Computed properties of Mg4PbSi (R3m)

This crystal was derived from In4PbSi (R3m; itself made from Li2Si by substitution) by replacing In by Mg.

The geometry is from PBEsol (VASP, 450 eV cutoff) under symmetry constraints. Values from the machine-learned potential MACE-MPA-0 follow a separate relaxation.

Computing times, on virtual CPUs of a shared server
Method | k-points | One run
PBEsol (VASP) | 10×10×10 | 1.9 min on 1 CPU
r2SCAN+rVV10 (VASP) | 10×10×10 | 5.8 min on 1 CPU
MACE-MPA-0 | n/a | under 1 s on 1 CPU
One run is the wall time to compute the 6-atom cell from scratch, at fixed geometry with those k-points, plus any analysis of its bands, orbitals and charges, which differs between methods.

The cell's proportions changed by 32% as it relaxed. A machine-learned potential finds that this structure, once disturbed, distorts and gains at least 127 meV per atom. The density of states is a broadened average over interpolated bands, and can be 20% or more from the value at the Fermi level itself.

The crystal is trigonal (R3m). Its primitive cell in POSCAR format:
Mg4PbSi
1.0
-4.6482 0 0
2.3241 -4.0254 0
2.3241 1.3418 7.4585
Si Mg Pb
1 4 1
Direct
0.1569 0.0784 0.2353
0.2692 0.6346 0.9039
0.7551 0.3775 0.1326
0.4035 0.2017 0.6052
0.5719 0.7859 0.3578
0.8435 0.9217 0.7652

At 0 K, MACE-MPA-0 finds almost no stiffness against one strain. In PBEsol it is unstable against its elements.

Property | PBEsol | MACE-MPA-0
Formation energy (eV/atom) | 0.031 | 0.055
Volume per atom (Å³) | 23.26 | 24.15
Density of states at E_F (states/eV per atom) | 0.34 | n/a

It has no band gap in PBEsol.